Relaxed structures: LaLuO3

A uniaxial stress strained LaLuO3 along [100]. Positive strain is tensile. Indices refer to the conventional cell of the ordered crystal (C2/m). The atoms and the rest of the lattice relaxed, so that the only stress is the imposed one.

LaLuO3 (C2/m), unstable to distortion according to a learned potential, relaxed in r2SCAN (VASP):
{"group": "C2/m", "cell": {"a": 13.426, "b": 3.823, "c": 6.461, "beta": 117.36}, "sites": [["La", "4i", 0.1167, 0.5, 0.2941], ["Lu", "4i", 0.1343, 0, 0.806], ["O", "2a", 0, 0, 0], ["O", "2d", 0, 0.5, 0.5], ["O", "4i", 0.1759, 0.5, 0.988], ["O", "4i", 0.1796, 0, 0.532]]}

LaLuO3 (C2/m), -1% uniaxial strain along [100], relaxed in r2SCAN (VASP):
{"group": "C2/m", "cell": {"a": 13.29, "b": 3.852, "c": 6.43, "beta": 116.8}, "sites": [["La", "4i", 0.1169, 0.5, 0.2963], ["Lu", "4i", 0.1342, 0, 0.8095], ["O", "2a", 0, 0, 0], ["O", "2d", 0, 0.5, 0.5], ["O", "4i", 0.1758, 0.5, 0.9868], ["O", "4i", 0.1791, 0, 0.5318]]}

LaLuO3 (C2/m), -1% uniaxial strain along [100], relaxed in PBEsol (VASP):
{"group": "C2/m", "cell": {"a": 13.174, "b": 3.824, "c": 6.404, "beta": 117.14}, "sites": [["La", "4i", 0.1163, 0.5, 0.2946], ["Lu", "4i", 0.134, 0, 0.8075], ["O", "2a", 0, 0, 0], ["O", "2d", 0, 0.5, 0.5], ["O", "4i", 0.1755, 0.5, 0.987], ["O", "4i", 0.1792, 0, 0.5309]]}

LaLuO3 (C2/m), +1% uniaxial strain along [100], relaxed in r2SCAN (VASP):
{"group": "C2/m", "cell": {"a": 13.557, "b": 3.799, "c": 6.484, "beta": 117.77}, "sites": [["La", "4i", 0.1168, 0.5, 0.2926], ["Lu", "4i", 0.1345, 0, 0.8036], ["O", "2a", 0, 0, 0], ["O", "2d", 0, 0.5, 0.5], ["O", "4i", 0.176, 0.5, 0.9891], ["O", "4i", 0.1801, 0, 0.5323]]}

LaLuO3 (C2/m), +1% uniaxial strain along [100], relaxed in PBEsol (VASP):
{"group": "C2/m", "cell": {"a": 13.439, "b": 3.775, "c": 6.445, "beta": 117.92}, "sites": [["La", "4i", 0.1166, 0.5, 0.2919], ["Lu", "4i", 0.1342, 0, 0.803], ["O", "2a", 0, 0, 0], ["O", "2d", 0, 0.5, 0.5], ["O", "4i", 0.1759, 0.5, 0.9895], ["O", "4i", 0.1802, 0, 0.532]]}

LaLuO3 (C2/m), +2% uniaxial strain along [100], relaxed in r2SCAN (VASP):
{"group": "C2/m", "cell": {"a": 13.692, "b": 3.775, "c": 6.507, "beta": 118.19}, "sites": [["La", "4i", 0.117, 0.5, 0.2911], ["Lu", "4i", 0.1344, 0, 0.8014], ["O", "2a", 0, 0, 0], ["O", "2d", 0, 0.5, 0.5], ["O", "4i", 0.1762, 0.5, 0.9902], ["O", "4i", 0.1804, 0, 0.5328]]}

LaLuO3 (C2/m), +2% uniaxial strain along [100], relaxed in PBEsol (VASP):
{"group": "C2/m", "cell": {"a": 13.572, "b": 3.75, "c": 6.472, "beta": 118.38}, "sites": [["La", "4i", 0.1167, 0.5, 0.2903], ["Lu", "4i", 0.1342, 0, 0.8004], ["O", "2a", 0, 0, 0], ["O", "2d", 0, 0.5, 0.5], ["O", "4i", 0.176, 0.5, 0.9905], ["O", "4i", 0.1806, 0, 0.5323]]}

LaLuO3 (C2/m), +2% uniaxial strain along [100], other dimensions held, relaxed in r2SCAN (VASP):
{"group": "C2/m", "cell": {"a": 13.693, "b": 3.824, "c": 6.488, "beta": 117.81}, "sites": [["La", "4i", 0.117, 0.5, 0.2934], ["Lu", "4i", 0.1353, 0, 0.8045], ["O", "2a", 0, 0, 0], ["O", "2d", 0, 0.5, 0.5], ["O", "4i", 0.1765, 0.5, 0.9892], ["O", "4i", 0.1801, 0, 0.532]]}

LaLuO3 (C2/m), +2% uniaxial strain along [100], other dimensions held, relaxed in PBEsol (VASP):
{"group": "C2/m", "cell": {"a": 13.573, "b": 3.799, "c": 6.451, "beta": 117.97}, "sites": [["La", "4i", 0.1167, 0.5, 0.2928], ["Lu", "4i", 0.1352, 0, 0.804], ["O", "2a", 0, 0, 0], ["O", "2d", 0, 0.5, 0.5], ["O", "4i", 0.1763, 0.5, 0.9896], ["O", "4i", 0.1803, 0, 0.5317]]}
